Relaxed structures: RbTaO3

In RbTaO3, a fraction x of the Rb atoms was replaced by K. Every composition used one cell of 20 atoms with 4 of these sites, and the atoms and the lattice relaxed.

KTaO3 (C2/m), relaxed in PBEsol (VASP):
{"group": "C2/m", "cell": {"a": 9.589, "b": 8.451, "c": 7.784, "beta": 94.96}, "sites": [["K", "4h", 0, 0.2496, 0.5], ["K", "4i", 0.1597, 0.5, 0.226], ["O", "4i", 0.1241, 0, 0.9463], ["O", "4i", 0.1679, 0.5, 0.5684], ["O", "8j", 0.1139, 0.3412, 0.8922], ["O", "8j", 0.1193, 0.1705, 0.2229], ["Ta", "4g", 0, 0.1897, 0], ["Ta", "4i", 0.2411, 0.5, 0.792]]}
